Relaxed structures: Pb2SnS3

The outermost plane of Pb on both faces of a (100) film of Pb2SnS3 was replaced by Zn, Cd or Hg. The film has 24 atoms in its cell. They relaxed, at the in-plane lattice that an earlier step gave it.

A (100) film of Pb2SnS3, about 8 Å thick ({110} on the underlying cubic axes), relaxed in rVV10:
24
Lattice="4.1504 0 0 0 17.5573 0 0 0 19.2031" pbc="T T F"
Pb 1.891 2.843 6.367
Sn 1.891 8.649 6.377
Pb 1.891 14.454 6.367
S 1.891 5.761 6.494
S 1.891 11.537 6.494
S 1.891 17.427 6.565
S 3.966 8.649 8.142
S 3.966 2.767 8.216
S 3.966 14.531 8.216
Sn 3.966 17.427 8.313
Pb 3.966 5.737 8.362
Pb 3.966 11.56 8.362
Pb 1.891 2.782 10.841
Pb 1.891 14.516 10.841
Sn 1.891 8.649 10.89
S 1.891 5.752 10.987
S 1.891 11.546 10.987
S 1.891 17.427 11.061
S 3.966 8.649 12.638
S 3.966 2.758 12.709
S 3.966 14.539 12.709
Pb 3.966 5.676 12.836
Pb 3.966 11.622 12.836
Sn 3.966 17.427 12.826

A (100) film of Pb2SnS3, about 8 Å thick ({110} on the underlying cubic axes), relaxed in r2SCAN+rVV10:
24
Lattice="4.1504 0 0 0 17.5573 0 0 0 19.2031" pbc="T T F"
Sn 1.891 8.649 6.329
Pb 1.891 2.869 6.381
Pb 1.891 14.429 6.381
S 1.891 5.765 6.622
S 1.891 11.532 6.622
S 1.891 17.427 6.705
S 3.966 8.649 7.998
S 3.966 2.776 8.144
S 3.966 14.521 8.144
Pb 3.966 5.766 8.41
Pb 3.966 11.531 8.41
Sn 3.966 17.427 8.355
Pb 1.891 2.753 10.793
Sn 1.891 8.649 10.848
Pb 1.891 14.545 10.793
S 1.891 5.743 11.059
S 1.891 11.555 11.059
S 1.891 17.427 11.205
S 3.966 8.649 12.498
S 3.966 2.754 12.581
S 3.966 14.544 12.581
Pb 3.966 5.65 12.822
Pb 3.966 11.647 12.822
Sn 3.966 17.427 12.874

A (100) film of Pb2SnS3, about 8 Å thick ({110} on the underlying cubic axes), with Zn for the outermost Pb, relaxed in rVV10:
24
Lattice="4.1504 0 0 0 17.5573 0 0 0 19.1503" pbc="T T F"
Sn 1.891 8.649 5.816
S 1.891 5.499 6.39
S 1.891 11.798 6.39
S 1.891 17.427 6.784
Zn 1.891 3.234 7.13
Zn 1.891 14.064 7.13
S 3.966 8.649 7.462
S 3.966 2.833 8.168
S 3.966 14.465 8.168
Pb 3.966 5.833 8.252
Pb 3.966 11.464 8.252
Sn 3.966 17.427 8.39
Sn 1.891 8.649 10.761
Pb 1.891 2.686 10.898
Pb 1.891 14.612 10.898
S 1.891 5.686 10.982
S 1.891 11.611 10.982
S 1.891 17.427 11.688
Zn 3.966 5.285 12.02
Zn 3.966 12.012 12.02
S 3.966 8.649 12.367
S 3.966 3.02 12.76
S 3.966 14.278 12.76
Sn 3.966 17.427 13.334

A (100) film of Pb2SnS3, about 8 Å thick ({110} on the underlying cubic axes), with Zn for the outermost Pb, relaxed in r2SCAN+rVV10:
24
Lattice="4.1504 0 0 0 17.5573 0 0 0 19.1503" pbc="T T F"
Sn 1.891 8.649 5.835
S 1.891 5.716 6.596
S 1.891 11.581 6.596
S 1.891 17.427 6.881
Zn 1.891 3.485 7.217
Zn 1.891 13.813 7.217
S 3.966 8.649 7.418
S 3.966 2.906 8.041
S 3.966 14.391 8.041
Pb 3.966 5.986 8.409
Pb 3.966 11.312 8.409
Sn 3.966 17.427 8.38
Pb 1.891 2.533 10.741
Pb 1.891 14.764 10.741
Sn 1.891 8.649 10.77
S 1.891 5.612 11.109
S 1.891 11.685 11.109
S 1.891 17.427 11.733
Zn 3.966 5.034 11.933
Zn 3.966 12.263 11.933
S 3.966 8.649 12.269
S 3.966 2.803 12.554
S 3.966 14.495 12.554
Sn 3.966 17.427 13.315

A (100) film of Pb2SnS3, about 8 Å thick ({110} on the underlying cubic axes), with Cd for the outermost Pb, relaxed in rVV10:
24
Lattice="4.1504 0 0 0 17.5573 0 0 0 19.1503" pbc="T T F"
Sn 1.891 8.649 5.981
S 1.891 5.266 6.146
S 1.891 12.032 6.146
S 1.891 17.427 6.801
Cd 1.891 2.738 6.972
Cd 1.891 14.559 6.972
S 3.966 8.649 7.649
Pb 3.966 5.621 8.012
Pb 3.966 11.676 8.012
S 3.966 2.745 8.518
S 3.966 14.553 8.518
Sn 3.966 17.427 8.563
S 1.891 5.774 10.632
Sn 1.891 8.649 10.587
S 1.891 11.523 10.632
Pb 1.891 2.898 11.138
Pb 1.891 14.4 11.138
S 1.891 17.427 11.501
Cd 3.966 5.78 12.178
Cd 3.966 11.517 12.178
S 3.966 8.649 12.349
S 3.966 3.253 13.004
S 3.966 14.044 13.004
Sn 3.966 17.427 13.17

A (100) film of Pb2SnS3, about 8 Å thick ({110} on the underlying cubic axes), with Cd for the outermost Pb, relaxed in r2SCAN+rVV10:
24
Lattice="4.1504 0 0 0 17.5573 0 0 0 19.1503" pbc="T T F"
Sn 1.891 8.649 5.946
S 1.891 5.184 6.213
S 1.891 12.113 6.213
S 1.891 17.427 6.936
Cd 1.891 2.72 7.078
Cd 1.891 14.577 7.078
S 3.966 8.649 7.538
Pb 3.966 5.591 7.994
Pb 3.966 11.707 7.994
S 3.966 2.736 8.539
S 3.966 14.561 8.539
Sn 3.966 17.427 8.632
Sn 1.891 8.649 10.519
S 1.891 5.783 10.611
S 1.891 11.515 10.611
Pb 1.891 2.928 11.156
Pb 1.891 14.369 11.156
S 1.891 17.427 11.613
Cd 3.966 5.799 12.072
Cd 3.966 11.499 12.072
S 3.966 8.649 12.214
S 3.966 3.334 12.937
S 3.966 13.963 12.937
Sn 3.966 17.427 13.204

A (100) film of Pb2SnS3, about 8 Å thick ({110} on the underlying cubic axes), with Hg for the outermost Pb, relaxed in rVV10:
24
Lattice="4.1504 0 0 0 17.5573 0 0 0 19.1503" pbc="T T F"
S 1.891 5.318 6.14
Sn 1.891 8.649 6.068
S 1.891 11.98 6.14
S 1.891 17.427 6.759
Hg 1.891 2.773 6.918
Hg 1.891 14.525 6.918
S 3.966 8.649 7.739
Pb 3.966 5.613 8.056
Pb 3.966 11.684 8.056
Sn 3.966 17.427 8.52
S 3.966 2.742 8.598
S 3.966 14.556 8.598
S 1.891 5.777 10.552
Sn 1.891 8.649 10.63
S 1.891 11.52 10.552
Pb 1.891 2.906 11.095
Pb 1.891 14.392 11.095
S 1.891 17.427 11.411
Hg 3.966 5.746 12.232
Hg 3.966 11.551 12.232
S 3.966 8.649 12.391
S 3.966 3.201 13.011
S 3.966 14.096 13.011
Sn 3.966 17.427 13.082

A (100) film of Pb2SnS3, about 8 Å thick ({110} on the underlying cubic axes), with Hg for the outermost Pb, relaxed in r2SCAN+rVV10:
24
Lattice="4.1504 0 0 0 17.5573 0 0 0 19.1503" pbc="T T F"
Sn 1.891 8.649 5.979
S 1.891 5.499 6.278
S 1.891 11.798 6.278
S 1.891 17.427 6.839
Hg 1.891 2.955 7.074
Hg 1.891 14.342 7.074
S 3.966 8.649 7.601
Pb 3.966 5.745 8.099
Pb 3.966 11.553 8.099
S 3.966 2.776 8.488
S 3.966 14.521 8.488
Sn 3.966 17.427 8.476
S 1.891 5.743 10.662
Sn 1.891 8.649 10.674
S 1.891 11.555 10.662
Pb 1.891 2.774 11.051
Pb 1.891 14.523 11.051
S 1.891 17.427 11.55
Hg 3.966 5.563 12.076
Hg 3.966 11.734 12.076
S 3.966 8.649 12.311
S 3.966 3.02 12.873
S 3.966 14.278 12.873
Sn 3.966 17.427 13.171
